Relaxed structures: TiMo2ReTe8

Hydrostatic pressure was applied to TiMo2ReTe8. The atoms and the lattice relaxed at each pressure.

TiMo2ReTe8 (P-6m2), unstable to distortion according to a learned potential, relaxed in rev-vdW-DF2 (Quantum ESPRESSO):
{"group": "P-6m2", "cell": {"a": 3.619, "c": 27.637}, "sites": [["Mo", "2h", "1/3", "2/3", 0.2477], ["Re", "1e", "2/3", "1/3", 0], ["Te", "2h", "1/3", "2/3", 0.0621], ["Te", "2h", "1/3", "2/3", 0.4344], ["Te", "2i", "2/3", "1/3", 0.1831], ["Te", "2i", "2/3", "1/3", 0.3128], ["Ti", "1f", "2/3", "1/3", 0.5]]}

TiMo2ReTe8 (P-6m2), at 1 GPa, relaxed in rev-vdW-DF2 (Quantum ESPRESSO):
{"group": "P-6m2", "cell": {"a": 3.597, "c": 27.207}, "sites": [["Mo", "2h", "1/3", "2/3", 0.2479], ["Re", "1e", "2/3", "1/3", 0], ["Te", "2h", "1/3", "2/3", 0.0634], ["Te", "2h", "1/3", "2/3", 0.4334], ["Te", "2i", "2/3", "1/3", 0.1822], ["Te", "2i", "2/3", "1/3", 0.3142], ["Ti", "1f", "2/3", "1/3", 0.5]]}

TiMo2ReTe8 (P-6m2), at 2 GPa, relaxed in rev-vdW-DF2 (Quantum ESPRESSO):
{"group": "P-6m2", "cell": {"a": 3.577, "c": 26.888}, "sites": [["Mo", "2h", "1/3", "2/3", 0.2482], ["Re", "1e", "2/3", "1/3", 0], ["Te", "2h", "1/3", "2/3", 0.0645], ["Te", "2h", "1/3", "2/3", 0.4326], ["Te", "2i", "2/3", "1/3", 0.1816], ["Te", "2i", "2/3", "1/3", 0.3154], ["Ti", "1f", "2/3", "1/3", 0.5]]}

TiMo2ReTe8 (P-6m2), at 3 GPa, relaxed in rev-vdW-DF2 (Quantum ESPRESSO):
{"group": "P-6m2", "cell": {"a": 3.558, "c": 26.658}, "sites": [["Mo", "2h", "1/3", "2/3", 0.2485], ["Re", "1e", "2/3", "1/3", 0], ["Te", "2h", "1/3", "2/3", 0.0655], ["Te", "2h", "1/3", "2/3", 0.4321], ["Te", "2i", "2/3", "1/3", 0.1812], ["Te", "2i", "2/3", "1/3", 0.3163], ["Ti", "1f", "2/3", "1/3", 0.5]]}

TiMo2ReTe8 (P-6m2), at 4 GPa, relaxed in rev-vdW-DF2 (Quantum ESPRESSO):
{"group": "P-6m2", "cell": {"a": 3.539, "c": 26.492}, "sites": [["Mo", "2h", "1/3", "2/3", 0.2486], ["Re", "1e", "2/3", "1/3", 0], ["Te", "2h", "1/3", "2/3", 0.0663], ["Te", "2h", "1/3", "2/3", 0.4316], ["Te", "2i", "2/3", "1/3", 0.1807], ["Te", "2i", "2/3", "1/3", 0.317], ["Ti", "1f", "2/3", "1/3", 0.5]]}
